Tetragonal NaCaAs from first principles

This crystal was built from NaMgAs (P4/nmm) by replacing Mg by Ca.

PBEsol: plane-wave DFT (GPAW), gave the structure
HSE06@PBE: hybrid DFT (GPAW), at the PBEsol geometry
PET-OMAD-S+D3(BJ): machine-learned potential, relaxed for itself

Computing times, on virtual CPUs of a shared Intel Xeon server
Method | k-points | One run
PBEsol (GPAW) | 5×5×3 | 45 s on 2 CPUs
HSE06@PBE (GPAW) | 3×3×2 | 43 s on 2 CPUs
PET-OMAD-S+D3(BJ) | n/a | under 1 s on 1 CPU
One run is the wall time to compute the 6-atom cell from scratch, at fixed geometry with those k-points, plus any analysis of its bands, orbitals and charges, which differs between methods.

A machine-learned potential finds that this structure, once disturbed, distorts and gains at least 82 meV per atom.

Property | Method and value
Band gap (eV) | PBEsol gives 1.03, HSE06@PBE gives 1.68
Formation energy (eV/atom) | PBEsol gives −0.736, PET-OMAD-S+D3(BJ) gives −0.744
Volume per atom (Å³) | PBEsol gives 29.58, PET-OMAD-S+D3(BJ) gives 27.40
Harmonic-mean electron mass (m_e) | PBEsol gives 0.194
Harmonic-mean hole mass (m_e) | PBEsol gives 2.36
Highest TO phonon at Γ (cm⁻¹) | PBEsol gives 237, PET-OMAD-S+D3(BJ) gives 254

In PBEsol the gap is indirect; the valence edge is mainly As p; the conduction edge is mainly As s and Na s.

At 0 K, PBEsol finds it unstable against strain.

The crystal is tetragonal (P4/nmm). Its primitive cell in POSCAR format:
NaCaAs
1.0
5.0034 0 0
0 5.0034 0
0 0 7.0895
Na Ca As
2 2 2
Direct
0.5 0 0.3904
0 0.5 0.6096
0.5 0.5 0
0 0 0
0.5 0 0.7919
0 0.5 0.2081